Relaxed structures: Hf2TiSiO8

A uniaxial stress strained Hf2TiSiO8 along [110]. Positive strain is tensile. The atoms and the rest of the lattice relaxed, so that the only stress is the imposed one.

Hf2TiSiO8 (I-4m2), -2.4% uniaxial strain along [110], relaxed in PBEsol (ABINIT) (doubtful):
{"group": "F222", "cell": {"a": 6.163, "b": 9.176, "c": 9.54}, "sites": [["Hf", "4a", 0, 0, 0], ["Hf", "4c", 0.25, 0.25, 0.25], ["O", "16k", 0.0485, 0.1534, 0.8465], ["O", "16k", 0.1771, 0.092, 0.4077], ["Si", "4b", 0, 0, 0.5], ["Ti", "4d", 0.25, 0.25, 0.75]]}

Hf2TiSiO8 (I-4m2), -1.2% uniaxial strain along [110], relaxed in PBEsol (ABINIT) (doubtful):
{"group": "F222", "cell": {"a": 6.153, "b": 9.288, "c": 9.471}, "sites": [["Hf", "4a", 0, 0, 0], ["Hf", "4c", 0.25, 0.25, 0.25], ["O", "16k", 0.0485, 0.1534, 0.8465], ["O", "16k", 0.1771, 0.092, 0.4079], ["Si", "4b", 0, 0, 0.5], ["Ti", "4d", 0.25, 0.25, 0.75]]}

Hf2TiSiO8 (I-4m2), +1.2% uniaxial strain along [110], relaxed in PBEsol (ABINIT) (doubtful):
{"group": "F222", "cell": {"a": 6.134, "b": 9.332, "c": 9.514}, "sites": [["Hf", "4a", 0, 0, 0], ["Hf", "4d", 0.25, 0.25, 0.75], ["O", "16k", 0.0485, 0.1534, 0.1536], ["O", "16k", 0.1774, 0.0919, 0.5919], ["Si", "4b", 0, 0, 0.5], ["Ti", "4c", 0.25, 0.25, 0.25]]}

Hf2TiSiO8 (I-4m2), +2.4% uniaxial strain along [110], relaxed in PBEsol (ABINIT) (doubtful):
{"group": "F222", "cell": {"a": 6.125, "b": 9.265, "c": 9.627}, "sites": [["Hf", "4a", 0, 0, 0], ["Hf", "4d", 0.25, 0.25, 0.75], ["O", "16k", 0.0484, 0.1533, 0.1537], ["O", "16k", 0.1776, 0.0918, 0.5918], ["Si", "4b", 0, 0, 0.5], ["Ti", "4c", 0.25, 0.25, 0.25]]}

Hf2TiSiO8 (I-4m2), +2.4% uniaxial strain along [110], other dimensions held, relaxed in PBEsol (ABINIT) (doubtful):
{"group": "F222", "cell": {"a": 6.144, "b": 9.401, "c": 9.627}, "sites": [["Hf", "4a", 0, 0, 0], ["Hf", "4d", 0.25, 0.25, 0.75], ["O", "16k", 0.0485, 0.1535, 0.1538], ["O", "16k", 0.1777, 0.0915, 0.5914], ["Si", "4b", 0, 0, 0.5], ["Ti", "4c", 0.25, 0.25, 0.25]]}
